Relaxed structures: ScGa2AlO6

In ScGa2AlO6, a fraction x of the Al atoms was replaced by In. Every composition used one cell of 20 atoms with 2 of these sites, and the atoms and the lattice relaxed.

ScGa2AlO6 (C2/c), relaxed in PBEsol (Quantum ESPRESSO):
{"group": "C2/c", "cell": {"a": 9.388, "b": 8.882, "c": 5.211, "beta": 98.38}, "sites": [["Al", "4e", 0, 0.2726, 0.25], ["Ga", "8f", 0.1857, 0.4068, 0.7963], ["O", "8f", 0.1064, 0.2571, 0.5821], ["O", "8f", 0.1132, 0.0984, 0.131], ["O", "8f", 0.1304, 0.4122, 0.1278], ["Sc", "4e", 0, 0.0967, 0.75]]}

Sc2Ga4AlInO12 (C2), relaxed in PBEsol (Quantum ESPRESSO):
{"group": "C2", "cell": {"a": 9.636, "b": 9.024, "c": 5.296, "beta": 99.21}, "sites": [["Al", "2a", 0, 0.2747, 0], ["Ga", "4c", 0.1886, 0.4008, 0.5487], ["Ga", "4c", 0.195, 0.587, 0.0448], ["In", "2b", 0, 0.719, 0.5], ["O", "4c", 0.1046, 0.2574, 0.3322], ["O", "4c", 0.1087, 0.1001, 0.8807], ["O", "4c", 0.1156, 0.9136, 0.3722], ["O", "4c", 0.1186, 0.7488, 0.8683], ["O", "4c", 0.1259, 0.4153, 0.8682], ["O", "4c", 0.147, 0.5769, 0.3704], ["Sc", "2a", 0, 0.907, 0], ["Sc", "2b", 0, 0.0996, 0.5]]}

ScGa2InO6 (C2/c), relaxed in PBEsol (Quantum ESPRESSO):
{"group": "C2/c", "cell": {"a": 9.835, "b": 9.18, "c": 5.405, "beta": 100.45}, "sites": [["Ga", "8f", 0.1965, 0.407, 0.7973], ["In", "4e", 0, 0.2839, 0.25], ["O", "8f", 0.111, 0.0884, 0.123], ["O", "8f", 0.1167, 0.2507, 0.6181], ["O", "8f", 0.1387, 0.4279, 0.1061], ["Sc", "4e", 0, 0.0953, 0.75]]}
